Relaxed structures: Nb4W5

In Nb4W5, a fraction x of the Nb atoms was replaced by Ta. Every composition used one cell of 9 atoms with 4 of these sites, and the atoms and the lattice relaxed.

Nb4W5 (I4/mmm), relaxed in r2SCAN+D3(BJ)-ATM:
{"group": "I4/mmm", "cell": {"a": 9.652, "c": 3.201}, "sites": [["Nb", "8i", 0, 0.3279, 0], ["W", "2a", 0, 0, 0], ["W", "8h", 0.166, 0.166, 0.5]]}

TaNb3W5 (Imm2), relaxed in PBEsol:
{"group": "Imm2", "cell": {"a": 3.19, "b": 9.614, "c": 9.613}, "sites": [["Nb", "2a", 0, 0, 0.6714], ["Nb", "4d", 0, 0.3282, 0.0002], ["Ta", "2a", 0, 0, 0.3282], ["W", "2a", 0, 0, 0.0003], ["W", "4d", 0, 0.3337, 0.3339], ["W", "4d", 0, 0.3337, 0.6659]]}

TaNb3W5 (Imm2), relaxed in r2SCAN+D3(BJ)-ATM:
{"group": "Imm2", "cell": {"a": 3.201, "b": 9.653, "c": 9.651}, "sites": [["Nb", "2a", 0, 0, 0.3281], ["Nb", "4d", 0, 0.3277, 0.9998], ["Ta", "2a", 0, 0, 0.6724], ["W", "2a", 0, 0, 0.9996], ["W", "4d", 0, 0.3337, 0.666], ["W", "4d", 0, 0.3338, 0.3341]]}

TaNb3W5 (Imm2), relaxed in HSE06:
{"group": "Imm2", "cell": {"a": 3.201, "b": 9.657, "c": 9.652}, "sites": [["Nb", "2a", 0, 0, 0.6723], ["Nb", "4d", 0, 0.3271, 0.0004], ["Ta", "2a", 0, 0, 0.3274], ["W", "2a", 0, 0, 0.0004], ["W", "4d", 0, 0.3335, 0.6657], ["W", "4d", 0, 0.3336, 0.3338]]}

Ta2Nb2W5 (Immm), relaxed in PBEsol:
{"group": "Immm", "cell": {"a": 3.191, "b": 9.613, "c": 9.618}, "sites": [["Nb", "4i", 0, 0, 0.3279], ["Ta", "4g", 0, 0.3284, 0], ["W", "2a", 0, 0, 0], ["W", "8l", 0, 0.3341, 0.3335]]}

Ta2Nb2W5 (Immm), relaxed in r2SCAN+D3(BJ)-ATM:
{"group": "Immm", "cell": {"a": 3.204, "b": 9.647, "c": 9.653}, "sites": [["Nb", "4i", 0, 0, 0.3274], ["Ta", "4g", 0, 0.3278, 0], ["W", "2a", 0, 0, 0], ["W", "8l", 0, 0.3341, 0.3335]]}

Ta2Nb2W5 (Immm), relaxed in HSE06:
{"group": "Immm", "cell": {"a": 3.205, "b": 9.648, "c": 9.668}, "sites": [["Nb", "4i", 0, 0, 0.3266], ["Ta", "4g", 0, 0.3276, 0], ["W", "2a", 0, 0, 0], ["W", "8l", 0, 0.3342, 0.3332]]}

Ta3NbW5 (Imm2), relaxed in PBEsol:
{"group": "Imm2", "cell": {"a": 3.193, "b": 9.615, "c": 9.619}, "sites": [["Nb", "2a", 0, 0, 0.672], ["Ta", "2a", 0, 0, 0.3277], ["Ta", "4d", 0, 0.3282, 0.0002], ["W", "2a", 0, 0, 0.0004], ["W", "4d", 0, 0.3339, 0.3335], ["W", "4d", 0, 0.3339, 0.6663]]}

Ta3NbW5 (Imm2), relaxed in r2SCAN+D3(BJ)-ATM:
{"group": "Imm2", "cell": {"a": 3.205, "b": 9.649, "c": 9.653}, "sites": [["Nb", "2a", 0, 0, 0.6724], ["Ta", "2a", 0, 0, 0.3272], ["Ta", "4d", 0, 0.3276, 0.0002], ["W", "2a", 0, 0, 0.0005], ["W", "4d", 0, 0.3338, 0.3334], ["W", "4d", 0, 0.3339, 0.6663]]}

Ta3NbW5 (Imm2), relaxed in HSE06:
{"group": "Imm2", "cell": {"a": 3.206, "b": 9.66, "c": 9.671}, "sites": [["Nb", "2a", 0, 0, 0.6733], ["Ta", "2a", 0, 0, 0.3264], ["Ta", "4d", 0, 0.3271, 0.0005], ["W", "2a", 0, 0, 0.0005], ["W", "4d", 0, 0.3338, 0.6664], ["W", "4d", 0, 0.3339, 0.333]]}

Ta4W5 (I4/mmm), relaxed in r2SCAN+D3(BJ)-ATM:
{"group": "I4/mmm", "cell": {"a": 9.651, "c": 3.207}, "sites": [["Ta", "8i", 0, 0.3274, 0], ["W", "2a", 0, 0, 0], ["W", "8h", 0.1664, 0.1664, 0.5]]}
